Relaxed structures: Zr6AuSn

In Zr6AuSn, one Sn atom in 4 was replaced by Sb or Bi. All runs used one cell of 32 atoms, in which the atoms and the lattice relaxed.

Zr6AuSn (Pm-3), relaxed in r2SCAN+SOC:
{"group": "Pm-3", "cell": {"a": 5.558}, "sites": [["Au", "1a", 0, 0, 0], ["Sn", "1b", 0.5, 0.5, 0.5], ["Zr", "6f", 0, 0.5, 0.2445]]}

Zr6AuSn (Pm-3), relaxed in HSE06:
{"group": "Pm-3", "cell": {"a": 5.555}, "sites": [["Au", "1a", 0, 0, 0], ["Sn", "1b", 0.5, 0.5, 0.5], ["Zr", "6f", 0, 0.5, 0.244]]}

Zr6AuSn (Pm-3), relaxed in HSE12:
{"group": "Pm-3", "cell": {"a": 5.556}, "sites": [["Au", "1a", 0, 0, 0], ["Sn", "1b", 0.5, 0.5, 0.5], ["Zr", "6f", 0, 0.5, 0.2437]]}

Sb substituting for Sn in Zr6AuSn (Pm-3), 1 in 4, relaxed in r2SCAN:
{"group": "Im-3", "cell": {"a": 11.125}, "sites": [["Au", "8c", 0.25, 0.25, 0.25], ["Sb", "2a", 0, 0, 0], ["Sn", "6b", 0, 0, 0.5], ["Zr", "24g", 0, 0.1279, 0.2496], ["Zr", "24g", 0, 0.3722, 0.2502]]}

Sb substituting for Sn in Zr6AuSn (Pm-3), 1 in 4, relaxed in PBEsol:
{"group": "Im-3", "cell": {"a": 10.995}, "sites": [["Au", "8c", 0.25, 0.25, 0.25], ["Sb", "2a", 0, 0, 0], ["Sn", "6b", 0, 0, 0.5], ["Zr", "24g", 0, 0.1278, 0.2494], ["Zr", "24g", 0, 0.3725, 0.2501]]}

Sb substituting for Sn in Zr6AuSn (Pm-3), 1 in 4, relaxed in r2SCAN+SOC:
{"group": "Im-3", "cell": {"a": 11.115}, "sites": [["Au", "8c", 0.25, 0.25, 0.25], ["Sb", "2a", 0, 0, 0], ["Sn", "6b", 0, 0, 0.5], ["Zr", "24g", 0, 0.128, 0.2496], ["Zr", "24g", 0, 0.3722, 0.2501]]}

Sb substituting for Sn in Zr6AuSn (Pm-3), 1 in 4, relaxed in HSE06:
{"group": "Im-3", "cell": {"a": 11.107}, "sites": [["Au", "8c", 0.25, 0.25, 0.25], ["Sb", "2a", 0, 0, 0], ["Sn", "6b", 0, 0, 0.5], ["Zr", "24g", 0, 0.1282, 0.2494], ["Zr", "24g", 0, 0.372, 0.2503]]}

Bi substituting for Sn in Zr6AuSn (Pm-3), 1 in 4, relaxed in r2SCAN:
{"group": "Im-3", "cell": {"a": 11.144}, "sites": [["Au", "8c", 0.25, 0.25, 0.25], ["Bi", "2a", 0, 0, 0], ["Sn", "6b", 0, 0, 0.5], ["Zr", "24g", 0, 0.1286, 0.2519], ["Zr", "24g", 0, 0.3724, 0.2499]]}

Bi substituting for Sn in Zr6AuSn (Pm-3), 1 in 4, relaxed in PBEsol:
{"group": "Im-3", "cell": {"a": 11.014}, "sites": [["Au", "8c", 0.25, 0.25, 0.25], ["Bi", "2a", 0, 0, 0], ["Sn", "6b", 0, 0, 0.5], ["Zr", "24g", 0, 0.1284, 0.2519], ["Zr", "24g", 0, 0.3726, 0.2499]]}

Bi substituting for Sn in Zr6AuSn (Pm-3), 1 in 4, relaxed in r2SCAN+SOC:
{"group": "Im-3", "cell": {"a": 11.134}, "sites": [["Au", "8c", 0.25, 0.25, 0.25], ["Bi", "2a", 0, 0, 0], ["Sn", "6b", 0, 0, 0.5], ["Zr", "24g", 0, 0.1286, 0.2519], ["Zr", "24g", 0, 0.3723, 0.2499]]}

Bi substituting for Sn in Zr6AuSn (Pm-3), 1 in 4, relaxed in HSE06:
{"group": "Im-3", "cell": {"a": 11.126}, "sites": [["Au", "8c", 0.25, 0.25, 0.25], ["Bi", "2a", 0, 0, 0], ["Sn", "6b", 0, 0, 0.5], ["Zr", "24g", 0, 0.1287, 0.2517], ["Zr", "24g", 0, 0.3722, 0.25]]}

Bi substituting for Sn in Zr6AuSn (Pm-3), 1 in 4, relaxed in HSE12:
{"group": "Im-3", "cell": {"a": 11.126}, "sites": [["Au", "8c", 0.25, 0.25, 0.25], ["Bi", "2a", 0, 0, 0], ["Sn", "6b", 0, 0, 0.5], ["Zr", "24g", 0, 0.1288, 0.2517], ["Zr", "24g", 0, 0.372, 0.2501]]}
